Computed properties of In2Ga2PSb2As (P1)

This crystal was modelled from In2Ga2PAs3 (C2; itself made from InAs by substitution) by replacing 66.7% of the As by Sb in an ordered pattern.

PBE: plane-wave DFT (VASP), gave the structure
PET-MAD-S 1.6+D3(BJ): machine-learned potential, relaxed for itself
r2SCAN: meta-GGA DFT (VASP), at the PBE geometry

Computing times, on virtual CPUs of a shared server
Method | k-points | One run
PBE (VASP) | 5×5×5 | 3.4 min on 2 CPUs
r2SCAN (VASP) | 5×5×5 | 3.8 min on 8 CPUs
HSE06 (VASP) | 3×3×3 | 5.4 min on 16 CPUs
PET-MAD-S 1.6+D3(BJ) | n/a | under 1 s on 1 CPU
One run is the wall time to compute the 8-atom cell from scratch, at fixed geometry with those k-points, plus any analysis of its bands, orbitals and charges, which differs between methods.

The formation energy's elemental references include orthorhombic P.

Property | Method and value
Band gap (eV) | PBE gives 0.00, r2SCAN gives 0.18
Formation energy (eV/atom) | PBE gives −0.199, PET-MAD-S 1.6+D3(BJ) gives −0.283
Volume per atom (Å³) | PBE gives 28.74, PET-MAD-S 1.6+D3(BJ) gives 27.22
Bulk modulus (GPa) | PET-MAD-S 1.6+D3(BJ) gives 56

It has no band gap in PBE.

At 0 K, PET-MAD-S 1.6+D3(BJ) finds no imaginary vibration in a supercell of 64 atoms. Its PBE energy of mixing from In2Ga2PAs3 and In2Ga2PSb3 in the C2 structure is +4 meV/atom.

The crystal is triclinic (P1). Its primitive cell in extended XYZ format, in Å:
8
Lattice="6.8392 -3.0947 -0.0498 6.8237 3.0604 -0.0584 -2.7759 -0.0008 5.4908" pbc="T T T"
P 5.443 -0.156 2.695
Ga 6.108 -1.379 4.673
Ga 4.727 -1.521 0.833
Sb 6.837 -2.944 -0.047
Sb 1.264 -0.005 4.227
As 9.62 -0.021 1.163
In 7.464 1.337 2
In 3.481 1.473 3.245

In has 1 As at 2.68, 1 P at 2.61 and 2 Sb at 2.84 to 2.86 Å; Ga has 1 As at 2.51, 1 P at 2.42 and 2 Sb at 2.68 to 2.69 Å.